Monoclinic In6TeSe2S3 from first principles

In6TeSe2S3 was derived from In2SeS (R3m; itself made from InSe by substitution) by replacing 33.3% of the Se by Te in an ordered pattern.

Structure relaxed by PBE+D3(BJ) in our DFT code. Also run on that structure: the hybrid HSE06@PBE (GPAW). Relaxed separately: the machine-learned potential PET-MAD-S 1.6+D3(BJ).

Computing times, on virtual CPUs of a shared Intel Xeon (Granite Rapids) server
Method | k-points | One run
PBE+D3(BJ) (our DFT code) | 5×5×3 | 4 min on 1 CPU
r2SCAN+D4 (our DFT code) | 5×5×3 | 58 s on 2 CPUs
HSE06@PBE (GPAW) | 3×3×2 | not given
PET-MAD-S 1.6+D3(BJ) | n/a | under 1 s on 1 CPU
One run is the wall time to compute the 12-atom cell from scratch, at fixed geometry with those k-points, plus any analysis of its bands, orbitals and charges, which differs between methods.

Spin-orbit coupling is left out of the properties listed below, though the crystal holds Te. The formation energy's elemental references include the S8 molecule.

Band gap (eV): PBE+D3(BJ) gives 0.40, HSE06@PBE gives 0.99
Formation energy (eV/atom): PBE+D3(BJ) gives −0.488, PET-MAD-S 1.6+D3(BJ) gives −0.661
Volume per atom (Å³): PBE+D3(BJ) gives 28.81, PET-MAD-S 1.6+D3(BJ) gives 28.80
Bulk modulus (GPa): PBE+D3(BJ) gives 27, PET-MAD-S 1.6+D3(BJ) gives 29

In PBE+D3(BJ) the gap is direct in this ordered cell.

At 0 K, PBE+D3(BJ) finds no imaginary vibration at the zone centre.

data_In6TeSe2S3
_symmetry_space_group_name_H-M 'Cm'
_symmetry_Int_Tables_number 8
_cell_length_a 6.945
_cell_length_b 12.025
_cell_length_c 8.59
_cell_angle_alpha 90
_cell_angle_beta 105.47
_cell_angle_gamma 90
loop_
_atom_site_label
_atom_site_fract_x
_atom_site_fract_y
_atom_site_fract_z
S1 0.621 0 0.8614
S2 0.1195 0.1669 0.8545
Te1 0.8348 0 0.509
Se1 0.3288 0.1667 0.489
In1 0.1188 0 0.3294
In2 0.1042 0.3284 0.3288
In3 0.0007 0 0.9919
In4 0.4963 0.1681 0.9914